Computed properties of Ti6Ga2C (P4/mmm)

The starting structure is a calculated one, made by putting other elements into a structure from the Materials Project or the Crystallography Open Database and relaxing it with the learned potential PET-OMat.

Method
The geometry is from r2SCAN (our DFT code, 500 eV cutoff) under symmetry constraints. Values from the hybrid HSE06 (our DFT code) and PBEsol (our DFT code) follow a separate relaxation.

Computing times, on virtual CPUs of a shared AMD EPYC server
Method | k-points | One run
r2SCAN (our DFT code) | 7×7×4 | 19 s on 1 CPU
r2SCAN (VASP) | 7×7×4 | not given
PBEsol (our DFT code) | 7×7×4 | 20 s on 1 CPU
r2SCAN (our DFT code, second run) | 7×7×4 | 16 s on 1 CPU
HISS (our DFT code) | 7×7×4 | 56 s on 4 CPUs
HSE06 (our DFT code) | 7×7×4 | 58 s on 4 CPUs
One run is the wall time to compute the 9-atom cell from scratch, at fixed geometry with those k-points, plus any analysis of its bands, orbitals and charges, which differs between methods.

The formation energy's elemental references include diamond-cubic C. HSE06 tends to make a metal's bands too wide and its moments too large, so a GGA is often nearer to measurement. The density of states is a broadened average over interpolated bands, and can be 20% or more from the value at the Fermi level itself.

Structure
{"space_group": "P4/mmm (No. 123)", "abc_angstrom": [4.128, 4.128, 7.973], "angles": [90, 90, 90], "sites": [["C", "1a", 0, 0, 0], ["Ti", "2e", 0, 0.5, 0.5], ["Ti", "2f", 0, 0.5, 0], ["Ti", "2g", 0, 0, 0.265], ["Ga", "2h", 0.5, 0.5, 0.2518]]}

Properties
Property | Method and value
Formation energy (eV/atom) | r2SCAN gives −0.551, HSE06 gives −0.534, PBEsol gives −0.528
Volume per atom (Å³) | r2SCAN gives 15.10, HSE06 gives 15.01, PBEsol gives 14.73
Bulk modulus (GPa) | HSE06 gives 147, PBEsol gives 142
Density of states at E_F (states/eV per atom) | r2SCAN gives 0.94, HSE06 gives 0.63, PBEsol gives 1.01

It has no band gap in r2SCAN, and the states at the Fermi level are mainly Ti d. It has none in HISS or HSE06 either.

Stability
At 0 K, HSE06 finds no imaginary vibration at the zone centre, though the machine-learned potential PET-MAD-S 1.6 finds it unstable, with imaginary vibration in a supercell of 36 atoms (down to 31i cm⁻¹).